Relaxed structures: Ba2SrS3

In Ba2SrS3, every Ba atom was replaced by Cd, Pb or Ra. Each began in the structure of Ba2SrS3, and the atoms and the lattice relaxed within its symmetry.

Ba2SrS3 (Immm), relaxed in LDA (GPAW):
{"group": "Immm", "cell": {"a": 4.352, "b": 6.186, "c": 13.099}, "sites": [["Ba", "4i", 0, 0, 0.3326], ["S", "2d", 0, 0.5, 0], ["S", "4j", 0, 0.5, 0.3424], ["Sr", "2a", 0, 0, 0]]}

Ba2SrS3 (Immm), relaxed in r2SCAN+rVV10 (our DFT code):
{"group": "Immm", "cell": {"a": 4.422, "b": 6.285, "c": 13.318}, "sites": [["Ba", "4i", 0, 0, 0.3328], ["S", "2d", 0, 0.5, 0], ["S", "4j", 0, 0.5, 0.3421], ["Sr", "2a", 0, 0, 0]]}

Cd2SrS3 (Immm), relaxed in PBEsol (our DFT code):
{"group": "Immm", "cell": {"a": 3.944, "b": 5.707, "c": 11.679}, "sites": [["Cd", "4i", 0, 0, 0.3335], ["S", "2d", 0, 0.5, 0], ["S", "4j", 0, 0.5, 0.3165], ["Sr", "2a", 0, 0, 0]]}

Cd2SrS3 (Immm), relaxed in r2SCAN (our DFT code):
{"group": "Immm", "cell": {"a": 3.978, "b": 5.774, "c": 11.836}, "sites": [["Cd", "4i", 0, 0, 0.3328], ["S", "2d", 0, 0.5, 0], ["S", "4j", 0, 0.5, 0.3171], ["Sr", "2a", 0, 0, 0]]}

Cd2SrS3 (Immm), relaxed in SOGGA11 (VASP):
{"group": "Immm", "cell": {"a": 4.007, "b": 5.752, "c": 11.889}, "sites": [["Cd", "4i", 0, 0, 0.3344], ["S", "2d", 0, 0.5, 0], ["S", "4j", 0, 0.5, 0.316], ["Sr", "2a", 0, 0, 0]]}

Cd2SrS3 (Immm), relaxed in r2SCAN+rVV10 (our DFT code):
{"group": "Immm", "cell": {"a": 3.962, "b": 5.74, "c": 11.782}, "sites": [["Cd", "4i", 0, 0, 0.3332], ["S", "2d", 0, 0.5, 0], ["S", "4j", 0, 0.5, 0.3172], ["Sr", "2a", 0, 0, 0]]}

Pb2SrS3 (Immm), relaxed in PBEsol (our DFT code):
{"group": "Immm", "cell": {"a": 4.194, "b": 5.923, "c": 12.598}, "sites": [["Pb", "4i", 0, 0, 0.3334], ["S", "2d", 0, 0.5, 0], ["S", "4j", 0, 0.5, 0.3339], ["Sr", "2a", 0, 0, 0]]}

Pb2SrS3 (Immm), relaxed in r2SCAN (our DFT code):
{"group": "Immm", "cell": {"a": 4.245, "b": 5.994, "c": 12.747}, "sites": [["Pb", "4i", 0, 0, 0.3332], ["S", "2d", 0, 0.5, 0], ["S", "4j", 0, 0.5, 0.3339], ["Sr", "2a", 0, 0, 0]]}

Pb2SrS3 (Immm), relaxed in LDA (GPAW):
{"group": "Immm", "cell": {"a": 4.15, "b": 5.862, "c": 12.468}, "sites": [["Pb", "4i", 0, 0, 0.3336], ["S", "2d", 0, 0.5, 0], ["S", "4j", 0, 0.5, 0.3334], ["Sr", "2a", 0, 0, 0]]}

Pb2SrS3 (Immm), relaxed in SOGGA11 (VASP):
{"group": "Immm", "cell": {"a": 4.229, "b": 5.97, "c": 12.714}, "sites": [["Pb", "4i", 0, 0, 0.3336], ["S", "2d", 0, 0.5, 0], ["S", "4j", 0, 0.5, 0.3309], ["Sr", "2a", 0, 0, 0]]}

Pb2SrS3 (Immm), relaxed in r2SCAN+rVV10 (our DFT code):
{"group": "Immm", "cell": {"a": 4.223, "b": 5.964, "c": 12.684}, "sites": [["Pb", "4i", 0, 0, 0.3332], ["S", "2d", 0, 0.5, 0], ["S", "4j", 0, 0.5, 0.3339], ["Sr", "2a", 0, 0, 0]]}

Ra2SrS3 (Immm), relaxed in r2SCAN (our DFT code):
{"group": "Immm", "cell": {"a": 4.523, "b": 6.467, "c": 13.696}, "sites": [["Ra", "4i", 0, 0, 0.3326], ["S", "2d", 0, 0.5, 0], ["S", "4j", 0, 0.5, 0.3469], ["Sr", "2a", 0, 0, 0]]}

Ra2SrS3 (Immm), relaxed in SOGGA11 (VASP):
{"group": "Immm", "cell": {"a": 4.575, "b": 6.501, "c": 13.877}, "sites": [["Ra", "4i", 0, 0, 0.3364], ["S", "2d", 0, 0.5, 0], ["S", "4j", 0, 0.5, 0.3462], ["Sr", "2a", 0, 0, 0]]}

Ra2SrS3 (Immm), relaxed in r2SCAN+rVV10 (our DFT code):
{"group": "Immm", "cell": {"a": 4.498, "b": 6.431, "c": 13.628}, "sites": [["Ra", "4i", 0, 0, 0.3322], ["S", "2d", 0, 0.5, 0], ["S", "4j", 0, 0.5, 0.3471], ["Sr", "2a", 0, 0, 0]]}

Pb2SrS3 (Immm), held on the lattice of Ba2SrS3, relaxed in HSE06 (our DFT code):
{"group": "Immm", "cell": {"a": 4.436, "b": 6.303, "c": 13.351}, "sites": [["Pb", "4i", 0, 0, 0.3327], ["S", "2d", 0, 0.5, 0], ["S", "4j", 0, 0.5, 0.333], ["Sr", "2a", 0, 0, 0]]}

Pb2SrS3 (Immm), held on the lattice of Ba2SrS3, relaxed in PBEsol (our DFT code):
{"group": "Immm", "cell": {"a": 4.384, "b": 6.23, "c": 13.197}, "sites": [["Pb", "4i", 0, 0, 0.3328], ["S", "2d", 0, 0.5, 0], ["S", "4j", 0, 0.5, 0.333], ["Sr", "2a", 0, 0, 0]]}

Pb2SrS3 (Immm), held on the lattice of Ba2SrS3, relaxed in r2SCAN (our DFT code):
{"group": "Immm", "cell": {"a": 4.444, "b": 6.316, "c": 13.383}, "sites": [["Pb", "4i", 0, 0, 0.3326], ["S", "2d", 0, 0.5, 0], ["S", "4j", 0, 0.5, 0.3332], ["Sr", "2a", 0, 0, 0]]}

Pb2SrS3 (Immm), held on the lattice of Ba2SrS3, relaxed in SOGGA11 (VASP):
{"group": "Immm", "cell": {"a": 4.484, "b": 6.36, "c": 13.542}, "sites": [["Pb", "4i", 0, 0, 0.3314], ["S", "2d", 0, 0.5, 0], ["S", "4j", 0, 0.5, 0.3289], ["Sr", "2a", 0, 0, 0]]}

Pb2SrS3 (Immm), held on the lattice of Ba2SrS3, relaxed in r2SCAN+rVV10 (our DFT code):
{"group": "Immm", "cell": {"a": 4.422, "b": 6.285, "c": 13.318}, "sites": [["Pb", "4i", 0, 0, 0.3326], ["S", "2d", 0, 0.5, 0], ["S", "4j", 0, 0.5, 0.3332], ["Sr", "2a", 0, 0, 0]]}
